Relaxed structures: Mo3VS7Te

In Mo3VS7Te, one S atom in 14 (site 7 of 7) was replaced by Br or Sb. All runs used one cell of 24 atoms, in which the atoms and the lattice relaxed.

Mo3VS7Te (Pm), relaxed in rVV10:
{"group": "Pm", "cell": {"a": 5.643, "b": 3.266, "c": 12.533, "beta": 90.3}, "sites": [["Mo", "1a", 0.3336, 0, 0.256], ["Mo", "1a", 0.6733, 0, 0.7379], ["Mo", "1b", 0.1621, 0.5, 0.7374], ["S", "1a", 0.3339, 0, 0.6176], ["S", "1a", 0.6717, 0, 0.1363], ["S", "1a", 0.6733, 0, 0.3754], ["S", "1b", 0.1569, 0.5, 0.1351], ["S", "1b", 0.1611, 0.5, 0.3772], ["S", "1b", 0.8314, 0.5, 0.6125], ["S", "1b", 0.8361, 0.5, 0.8623], ["Te", "1a", 0.3371, 0, 0.8961], ["V", "1b", 0.8295, 0.5, 0.2563]]}

Mo3VS7Te (Pm), relaxed in r2SCAN+D3(BJ)-ATM:
{"group": "Pm", "cell": {"a": 5.57, "b": 3.221, "c": 12.552, "beta": 90.19}, "sites": [["Mo", "1a", 0.1615, 0, 0.7378], ["Mo", "1b", 0.3345, 0.5, 0.2559], ["Mo", "1b", 0.6727, 0.5, 0.7382], ["S", "1a", 0.1581, 0, 0.1369], ["S", "1a", 0.1611, 0, 0.3752], ["S", "1a", 0.8315, 0, 0.6147], ["S", "1a", 0.8351, 0, 0.8605], ["S", "1b", 0.3338, 0.5, 0.6196], ["S", "1b", 0.6727, 0.5, 0.1381], ["S", "1b", 0.6735, 0.5, 0.3735], ["Te", "1b", 0.336, 0.5, 0.8932], ["V", "1a", 0.8296, 0, 0.2563]]}

Mo3VS7Te (Pm), relaxed in HSE06+D3(BJ):
{"group": "Pm", "cell": {"a": 5.447, "b": 3.154, "c": 11.94, "beta": 90.18}, "sites": [["Mo", "1a", 0.3356, 0, 0.2549], ["Mo", "1a", 0.6722, 0, 0.7391], ["Mo", "1b", 0.1621, 0.5, 0.7383], ["S", "1a", 0.3341, 0, 0.6137], ["S", "1a", 0.6745, 0, 0.1312], ["S", "1a", 0.6747, 0, 0.3784], ["S", "1b", 0.1566, 0.5, 0.1306], ["S", "1b", 0.1598, 0.5, 0.3798], ["S", "1b", 0.8311, 0.5, 0.6098], ["S", "1b", 0.8351, 0.5, 0.8682], ["Te", "1a", 0.3356, 0, 0.9006], ["V", "1b", 0.8286, 0.5, 0.2553]]}

Br substituting for S (site 7 of 7) in Mo3VS7Te (Pm), 1 in 14, relaxed in r2SCAN+D3(BJ):
24
Lattice="5.5704 3.2224 0.0402 -5.5704 3.2224 -0.0402 0.0866 3.2224 12.5935" pbc="T T T"
Te -1.773 3.222 1.367
Te 3.814 3.222 1.42
S 1.016 1.613 1.798
S 1.016 4.832 1.798
Mo -0.818 1.615 3.327
Mo -3.666 3.222 3.298
Mo 1.907 3.222 3.34
Mo -0.818 4.83 3.327
S -1.797 3.222 4.805
S -4.564 4.833 4.844
S -1.792 6.445 4.804
S 1.007 4.834 4.884
S 1.822 3.222 7.847
S -0.872 4.817 7.8
S 4.698 4.851 7.84
S 1.826 6.445 7.939
V 0.924 4.795 9.315
Mo -1.85 6.445 9.283
Mo 3.748 6.445 9.346
V 0.924 8.095 9.315
S -0.892 4.835 10.796
S -3.748 6.445 10.764
S -0.892 8.055 10.796
Br 1.821 6.445 11.07

Br substituting for S (site 7 of 7) in Mo3VS7Te (Pm), 1 in 14, relaxed in rVV10:
24
Lattice="5.6537 3.2722 0.0434 -5.6537 3.2722 -0.0434 0.0945 3.2722 12.702" pbc="T T T"
Te -1.795 3.272 1.355
Te 3.878 3.272 1.413
S 1.036 1.638 1.805
S 1.036 4.906 1.805
Mo -3.717 3.272 3.323
Mo -0.827 1.64 3.355
Mo 1.939 3.272 3.369
Mo -0.827 4.904 3.355
S -1.822 3.272 4.851
S -4.629 4.908 4.892
S 1.025 4.909 4.935
S -1.816 6.544 4.85
S 1.854 3.272 7.907
S -0.882 4.891 7.858
S 4.771 4.925 7.901
S 1.857 6.544 8.007
V 0.94 4.866 9.399
Mo -1.875 6.544 9.362
Mo 3.809 6.544 9.43
V 0.94 8.223 9.399
S -0.903 4.909 10.898
S -3.801 6.544 10.867
S -0.903 8.179 10.898
Br 1.848 6.544 11.188

Br substituting for S (site 7 of 7) in Mo3VS7Te (Pm), 1 in 14, relaxed in r2SCAN+D3(BJ)-ATM:
24
Lattice="5.5799 3.2274 0.0434 -5.5799 3.2274 -0.0434 0.0932 3.2274 12.7227" pbc="T T T"
Te -1.772 3.227 1.401
Te 3.822 3.227 1.456
S 1.021 1.615 1.836
S 1.021 4.84 1.836
Mo -3.67 3.227 3.332
Mo -0.818 1.617 3.362
Mo 1.912 3.227 3.377
Mo -0.818 4.838 3.362
S -1.799 3.227 4.838
S -1.794 6.455 4.838
S -4.571 4.841 4.878
S 1.009 4.842 4.921
S 1.83 3.227 7.941
S -0.868 4.824 7.892
S 4.712 4.858 7.936
S 1.834 6.455 8.036
V 0.929 4.802 9.409
Mo -1.848 6.455 9.374
Mo 3.759 6.455 9.442
V 0.929 8.108 9.409
S -0.891 4.843 10.888
S -3.75 6.455 10.853
S -0.891 8.067 10.888
Br 1.83 6.455 11.168

Br substituting for S (site 7 of 7) in Mo3VS7Te (Pm), 1 in 14, relaxed in HSE06+D3(BJ):
24
Lattice="5.4572 3.1584 0.0317 -5.4572 3.1584 -0.0317 0.069 3.1584 12.1254" pbc="T T T"
Te -1.753 3.158 1.247
Te 3.729 3.158 1.296
S 0.981 1.58 1.66
S 0.981 4.736 1.66
Mo -0.818 1.584 3.199
Mo -3.601 3.158 3.171
Mo 1.86 3.158 3.204
Mo -0.818 4.733 3.199
S -1.774 3.158 4.682
S -4.48 4.738 4.713
S 0.977 4.737 4.744
S -1.767 6.317 4.68
S 1.777 3.158 7.518
S -0.856 4.723 7.472
S 4.602 4.752 7.504
S 1.779 6.317 7.589
V 0.902 4.702 8.974
Mo -1.815 6.317 8.958
Mo 3.665 6.317 9.003
V 0.902 7.931 8.974
S -3.681 6.317 10.435
S -0.869 4.738 10.46
S -0.869 7.896 10.46
Br 1.776 6.317 10.701

Sb substituting for S (site 7 of 7) in Mo3VS7Te (Pm), 1 in 14, relaxed in r2SCAN+D3(BJ):
24
Lattice="5.5459 3.2162 0.0757 -5.5459 3.2162 -0.0757 0.1616 3.2162 12.7457" pbc="T T T"
Te -1.711 3.216 1.4
Te 3.858 3.216 1.477
S 1.066 1.602 1.867
S 1.066 4.83 1.867
Mo -3.6 3.216 3.34
Mo -0.775 1.611 3.377
Mo 1.945 3.216 3.401
Mo -0.775 4.821 3.377
S -1.751 3.216 4.858
S -4.511 4.827 4.876
S -1.751 6.432 4.85
S 1.035 4.821 4.951
S 1.856 3.216 7.933
S -0.844 4.803 7.879
S 4.702 4.845 7.955
S 1.867 6.432 7.96
V 0.984 4.837 9.355
Mo -1.784 6.432 9.364
V 0.984 8.028 9.355
Mo 3.69 6.432 9.458
S -3.689 6.432 10.81
S -0.851 4.838 10.88
S -0.851 8.027 10.88
Sb 1.778 6.432 11.478

Sb substituting for S (site 7 of 7) in Mo3VS7Te (Pm), 1 in 14, relaxed in rVV10:
24
Lattice="5.63 3.2649 0.0929 -5.63 3.2649 -0.0929 0.2017 3.2649 12.8811" pbc="T T T"
Te -1.714 3.265 1.396
Te 3.943 3.265 1.49
S 1.104 1.627 1.891
S 1.104 4.903 1.891
Mo -0.769 1.636 3.416
Mo -3.636 3.265 3.37
Mo 1.994 3.265 3.448
Mo -0.769 4.893 3.416
S -1.764 3.265 4.914
S -4.565 4.901 4.925
S -1.763 6.53 4.906
S 1.065 4.894 5.018
S -0.833 4.878 7.946
S 1.905 3.265 8.01
S 4.797 4.917 8.039
S 1.917 6.53 8.049
V 1.014 4.905 9.452
Mo -1.795 6.53 9.451
V 1.014 8.154 9.452
Mo 3.773 6.53 9.563
S -3.729 6.53 10.918
S -0.851 4.912 10.992
S -0.851 8.147 10.992
Sb 1.83 6.53 11.629

Sb substituting for S (site 7 of 7) in Mo3VS7Te (Pm), 1 in 14, relaxed in r2SCAN+D3(BJ)-ATM:
24
Lattice="5.5554 3.2211 0.0812 -5.5554 3.2211 -0.0812 0.1724 3.2211 12.884" pbc="T T T"
Te -1.71 3.221 1.439
Te 3.866 3.221 1.521
S 1.07 1.605 1.908
S 1.07 4.837 1.908
Mo -0.775 1.613 3.416
Mo -3.605 3.221 3.375
Mo 1.949 3.221 3.443
Mo -0.775 4.829 3.416
S -1.754 3.221 4.894
S -4.519 4.834 4.911
S -1.754 6.442 4.888
S 1.036 4.829 4.993
S 1.869 3.221 8.033
S -0.835 4.811 7.976
S 4.721 4.853 8.058
S 1.881 6.442 8.062
V 0.995 4.844 9.454
Mo -1.778 6.442 9.459
V 0.995 8.04 9.454
Mo 3.706 6.442 9.56
S -3.687 6.442 10.901
S -0.846 4.847 10.978
S -0.846 8.037 10.978
Sb 1.792 6.442 11.581

Sb substituting for S (site 7 of 7) in Mo3VS7Te (Pm), 1 in 14, relaxed in HSE06+D3(BJ):
24
Lattice="5.4263 3.1491 0.0637 -5.4263 3.1491 -0.0637 0.1371 3.1491 12.2514" pbc="T T T"
Te -1.701 3.149 1.257
Te 3.76 3.149 1.327
S 1.018 1.565 1.712
S 1.018 4.733 1.712
Mo -0.787 1.58 3.231
Mo -3.538 3.149 3.201
Mo 1.886 3.149 3.245
Mo -0.787 4.718 3.231
S -1.733 3.149 4.723
S -4.433 4.728 4.731
S -1.734 6.298 4.713
S 0.993 4.719 4.794
S -0.821 4.702 7.541
S 1.812 3.149 7.595
S 4.605 4.746 7.605
S 1.825 6.298 7.585
V 0.969 4.746 9.005
Mo -1.737 6.298 9.03
V 0.969 7.85 9.005
Mo 3.602 6.298 9.105
S -0.825 4.733 10.539
S -3.607 6.298 10.475
S -0.825 7.863 10.539
Sb 1.718 6.298 11.115
